Relaxed structures: Ce2O2S

Biaxial strain was applied to Ce2O2S in the (0001) plane. Positive strain is tensile. Indices refer to the conventional cell of the ordered crystal (P-3m1). The atoms and the rest of the lattice relaxed, so that the only stress is the imposed one.

Ce2O2S (P-3m1), +1% biaxial strain in the (0001) plane, spin-polarized, relaxed in PBEsol (GPAW):
{"group": "P-3m1", "cell": {"a": 3.946, "c": 6.633}, "sites": [["Ce", "2d", "1/3", "2/3", 0.2791], ["O", "2d", "1/3", "2/3", 0.6287], ["S", "1a", 0, 0, 0]]}

Ce2O2S (P-3m1), +2% biaxial strain in the (0001) plane, spin-polarized, relaxed in PBEsol (GPAW):
{"group": "P-3m1", "cell": {"a": 3.985, "c": 6.581}, "sites": [["Ce", "2d", "1/3", "2/3", 0.2794], ["O", "2d", "1/3", "2/3", 0.629], ["S", "1a", 0, 0, 0]]}

Ce2O2S (P-3m1), +3% biaxial strain in the (0001) plane, spin-polarized, relaxed in PBEsol (GPAW):
{"group": "P-3m1", "cell": {"a": 4.024, "c": 6.53}, "sites": [["Ce", "2d", "1/3", "2/3", 0.2796], ["O", "2d", "1/3", "2/3", 0.6291], ["S", "1a", 0, 0, 0]]}

Ce2O2S (P-3m1), +3% biaxial strain in the (0001) plane, other dimensions held, spin-polarized, relaxed in PBEsol (GPAW):
{"group": "P-3m1", "cell": {"a": 4.024, "c": 6.684}, "sites": [["Ce", "2d", "1/3", "2/3", 0.2818], ["O", "2d", "1/3", "2/3", 0.6272], ["S", "1a", 0, 0, 0]]}
